Computed properties of CdHg3ZnTe5 (R3m)

The starting structure is that of Hg4ZnTe5 (R3m), with 1/4 of the Hg replaced by Cd in one ordered arrangement.

How was it computed?
Our DFT code relaxed the cell in r2SCAN, with our DFT code's soft PAW datasets, plane waves to 500 eV, Gaussian smearing of 0.02 eV. That geometry also served for the hybrid HSE06 (our DFT code). A copy was also relaxed with PBEsol (our DFT code) and the machine-learned potential PET-OMat-S.

Computing times, on virtual CPUs of a shared AMD EPYC server
Method | k-points | One run
r2SCAN (our DFT code) | 6×6×6 | 1.9 min on 2 CPUs
r2SCAN (VASP) | 6×6×6 | not given
PBEsol (our DFT code) | 6×6×6 | 1.9 min on 1 CPU
r2SCAN+D3(BJ) (our DFT code) | 6×6×6 | 1.7 min on 2 CPUs
HSE06 (our DFT code) | 3×3×3 | 90 s on 2 CPUs
PET-OMat-S | n/a | under 1 s on 1 CPU
One run is the wall time to compute the 10-atom cell from scratch, at fixed geometry with those k-points, plus any analysis of its bands, orbitals and charges, which differs between methods.

Spin-orbit coupling is left out of the properties listed below, though the crystal holds Hg and Te.

Where are the atoms?
The crystal is trigonal (R3m). Its primitive cell in fractional coordinates:
a, b, c = 4.582, 4.582, 18.916 Å; α, β, γ = 96.96°, 90°, 60°
Zn 0.4003 0.1995 0.7992
Cd 0.7975 0.4049 0.6074
Te 0.9518 0.0965 0.1447
Te 0.5502 0.8997 0.3495
Te 0.1485 0.703 0.5546
Te 0.747 0.506 0.7591
Te 0.3532 0.2937 0.9405
Hg 0.0021 0.9958 0.9937
Hg 0.6006 0.7989 0.1983
Hg 0.199 0.602 0.403

Zn has 4 Te at 2.65 to 2.75 Å; Cd has 4 Te at 2.82 to 2.84 Å; Hg has 4 Te at 2.83 to 2.84 Å.

What is known of its stability?
At 0 K, PET-OMat-S finds no imaginary vibration in a supercell of 40 atoms.

What does the calculation predict?
Band gap (eV): r2SCAN gives 0.00, HSE06 gives 0.42, PBEsol gives 0.00
Formation energy (eV/atom): r2SCAN gives −0.329, PBEsol gives −0.229, PET-OMat-S gives −0.269
Volume per atom (Å³): r2SCAN gives 34.05, PBEsol gives 33.11, PET-OMat-S gives 35.34
Bulk modulus (GPa): PET-OMat-S gives 33

It has no band gap in r2SCAN.